CuNiGe2O6 (C2/c)

The starting structure is that of LiCrGe2O6 (C2/c), with Cr replaced by Ni, and Li replaced by Cu.

Method
VASP relaxed the atoms and the lattice in PBE+U, with PBE PAW potentials (O, Ni_pv, Cu, Ge_d), a 520 eV cutoff, Gaussian smearing of 0.05 eV, U = 6.2 eV on Ni d and 4×4×5 k-points along the computed cell's own vectors. r2SCAN was run once at that geometry, with no U, from the same starting spins. The spins are collinear and spin–orbit coupling is left out, so no moment has an orbital part. An atom's moment is the part within a sphere round it, so the atoms' moments needn't add up to the cell's. In a test, such moments on V to Ni lay typically 0.2 to 0.4 μB from measured ordered moments. In a test, a search of spin orders like the one below ended with antiparallel spins for three in four known antiferromagnets, and with parallel ones for seven in eight ferromagnets.

Computing times, on virtual CPUs of a shared Intel Xeon server
Method | k-points | Work | Runs | Total CPU time
PBE+U (VASP) | 4×4×5 | 1 cell of 20 atoms, relaxed | 14 | 9.1 h
r2SCAN (VASP) | 4×4×5 | 1 cell of 20 atoms, fixed geometry | 1 | 72 min
A total includes any relaxation, mostly from another method's geometry, and further runs for band edges, spin states, other properties or references, whose cells and meshes can differ.

The PBE+U formation energy is against the pure elements, each relaxed by the same method but with no U on Ni. It includes the fitted corrections of Wang et al. (2021) that the Materials Project uses: −0.687 eV for each O and −2.541 eV for each Ni. In a test on known compounds, such values lay typically 0.05 eV per atom from measured enthalpies, and over 0.18 in one case of ten. It doesn't show whether the crystal is stable against other compounds.

Results
Property | Method and value
Net spin moment of the 20-atom cell | PBE+U gives 0.00 μB, r2SCAN gives 0.00 μB
Formation energy | PBE+U gives −1.648 eV/atom
Volume | PBE+U gives 12.34 Å³ per atom

In PBE+U the state given has antiparallel spins that cancel, and a gap at the computed k-points. Its spins started with sizes of 1 μB on Ni and 1 μB on Cu. The crystal was first relaxed from a start with parallel spins, and two other patterns of signs were then tried at that geometry. The lower lay 6 meV per atom of Cu or Ni below the first state, so it was relaxed in its turn and is the one given. The first had parallel spins, with a net moment of 6.00 μB for this cell. So small a difference leaves the true order open. The relaxation kept the symmetry of the atoms and their starting spins. Any distortions of under 0.02 Å were then averaged out.

Structure
The crystal is monoclinic (C2/c). Its 20-atom cell in JSON:
{"lattice_angstrom": [[5.3429, -4.5702, -0.0944], [5.3429, 4.5702, -0.0944], [-2.1901, 0.0, 5.091]], "species": ["O", "O", "O", "O", "O", "O", "O", "O", "O", "O", "O", "O", "Ni", "Ni", "Cu", "Cu", "Ge", "Ge", "Ge", "Ge"], "fractional": [[0.1985, 0.0257, 0.1525], [0.9743, 0.8015, 0.3475], [0.8015, 0.9743, 0.8475], [0.0257, 0.1985, 0.6525], [0.6432, 0.1294, 0.366], [0.8706, 0.3568, 0.134], [0.3568, 0.8706, 0.634], [0.1294, 0.6432, 0.866], [0.318, 0.3958, 0.1456], [0.6042, 0.682, 0.3544], [0.682, 0.6042, 0.8544], [0.3958, 0.318, 0.6456], [0.9061, 0.0939, 0.25], [0.0939, 0.9061, 0.75], [0.2489, 0.7511, 0.25], [0.7511, 0.2489, 0.75], [0.3851, 0.2021, 0.3053], [0.7979, 0.6149, 0.1947], [0.6149, 0.7979, 0.6947], [0.2021, 0.3851, 0.8053]]}

Spin moments in μB, in the same order of atoms:
PBE+U: 0.05 0.05 −0.05 −0.05 −0.06 −0.06 0.06 0.06 0.02 0.02 −0.02 −0.02 1.81 −1.81 0.61 −0.61 0.00 0.00 0.00 0.00
r2SCAN: 0.04 0.04 −0.04 −0.04 −0.04 −0.04 0.04 0.04 0.01 0.01 −0.01 −0.01 1.71 −1.71 0.68 −0.68 0.01 0.01 −0.01 −0.01